Relaxed structures: Sc2CoGa

One point defect at a time was put into Sc2CoGa: Sc vacancy; Sc-on-Co antisite; Ga vacancy. The perfect cell has 32 atoms. Its lattice was held, and the atoms relaxed.

Sc2CoGa (P4/mmm), spin-polarized, relaxed in r2SCAN:
{"group": "P4/mmm", "cell": {"a": 3.234, "c": 6.605}, "sites": [["Co", "1c", 0.5, 0.5, 0], ["Ga", "1d", 0.5, 0.5, 0.5], ["Sc", "2g", 0, 0, 0.2309]]}

Sc2CoGa (P4/mmm), spin-polarized, relaxed in PBEsol:
{"group": "P4/mmm", "cell": {"a": 3.154, "c": 6.625}, "sites": [["Co", "1c", 0.5, 0.5, 0], ["Ga", "1d", 0.5, 0.5, 0.5], ["Sc", "2g", 0, 0, 0.2269]]}

A neutral Sc vacancy in Sc2CoGa (P4/mmm), 32-atom cell, spin-polarized, relaxed in r2SCAN:
{"group": "I4mm", "cell": {"a": 9.147, "c": 13.21}, "sites": [["Co", "8d", 0, 0.2518, 0.5015], ["Co", "8d", 0, 0.267, 0.9965], ["Ga", "8d", 0, 0.2263, 0.2421], ["Ga", "8d", 0, 0.2336, 0.7541], ["Sc", "2a", 0, 0, 0.3911], ["Sc", "2a", 0, 0, 0.6129], ["Sc", "2a", 0, 0, 0.9178], ["Sc", "4b", 0, 0.5, 0.1211], ["Sc", "4b", 0, 0.5, 0.3814], ["Sc", "8c", 0.2467, 0.2467, 0.1128], ["Sc", "8c", 0.2467, 0.2467, 0.3828]]}

A neutral Sc vacancy in Sc2CoGa (P4/mmm), 32-atom cell, spin-polarized, relaxed in PBEsol:
{"group": "I4mm", "cell": {"a": 8.92, "c": 13.251}, "sites": [["Co", "8d", 0, 0.2517, 0.5004], ["Co", "8d", 0, 0.275, 0.9954], ["Ga", "8d", 0, 0.2253, 0.2413], ["Ga", "8d", 0, 0.2298, 0.7555], ["Sc", "2a", 0, 0, 0.393], ["Sc", "2a", 0, 0, 0.61], ["Sc", "2a", 0, 0, 0.9393], ["Sc", "4b", 0, 0.5, 0.1195], ["Sc", "4b", 0, 0.5, 0.3798], ["Sc", "8c", 0.2468, 0.2468, 0.3838], ["Sc", "8c", 0.2468, 0.2468, 0.1099]]}

A neutral Sc-on-Co antisite in Sc2CoGa (P4/mmm), 32-atom cell, spin-polarized, relaxed in r2SCAN:
{"group": "I4/mmm", "cell": {"a": 9.147, "c": 13.21}, "sites": [["Co", "2b", 0, 0, 0.5], ["Co", "4c", 0, 0.5, 0], ["Co", "8h", 0.244, 0.244, 0], ["Ga", "4d", 0, 0.5, 0.25], ["Ga", "4e", 0, 0, 0.2385], ["Ga", "8f", 0.25, 0.25, 0.25], ["Sc", "2a", 0, 0, 0], ["Sc", "16n", 0, 0.2448, 0.3849], ["Sc", "16n", 0, 0.2659, 0.1204]]}

A neutral Sc-on-Co antisite in Sc2CoGa (P4/mmm), 32-atom cell, spin-polarized, relaxed in PBEsol:
{"group": "I4/mmm", "cell": {"a": 8.92, "c": 13.251}, "sites": [["Co", "2b", 0, 0, 0.5], ["Co", "4c", 0, 0.5, 0], ["Co", "8h", 0.2438, 0.2438, 0], ["Ga", "4d", 0, 0.5, 0.25], ["Ga", "4e", 0, 0, 0.2377], ["Ga", "8f", 0.25, 0.25, 0.25], ["Sc", "2a", 0, 0, 0], ["Sc", "16n", 0, 0.2441, 0.3863], ["Sc", "16n", 0, 0.2662, 0.1183]]}

A neutral Ga vacancy in Sc2CoGa (P4/mmm), 32-atom cell, spin-polarized, relaxed in r2SCAN:
{"group": "I4/mmm", "cell": {"a": 9.147, "c": 13.21}, "sites": [["Co", "4d", 0, 0.5, 0.25], ["Co", "4e", 0, 0, 0.2545], ["Co", "8f", 0.25, 0.25, 0.25], ["Ga", "2b", 0, 0, 0.5], ["Ga", "4c", 0, 0.5, 0], ["Ga", "8h", 0.2482, 0.2482, 0.5], ["Sc", "16n", 0, 0.2435, 0.1325], ["Sc", "16n", 0, 0.2508, 0.3638]]}

A neutral Ga vacancy in Sc2CoGa (P4/mmm), 32-atom cell, spin-polarized, relaxed in PBEsol:
{"group": "I4/mmm", "cell": {"a": 8.92, "c": 13.251}, "sites": [["Co", "4d", 0, 0.5, 0.25], ["Co", "4e", 0, 0, 0.2537], ["Co", "8f", 0.25, 0.25, 0.25], ["Ga", "2b", 0, 0, 0.5], ["Ga", "4c", 0, 0.5, 0], ["Ga", "8h", 0.2472, 0.2472, 0.5], ["Sc", "16n", 0, 0.2438, 0.1334], ["Sc", "16n", 0, 0.2514, 0.3614]]}
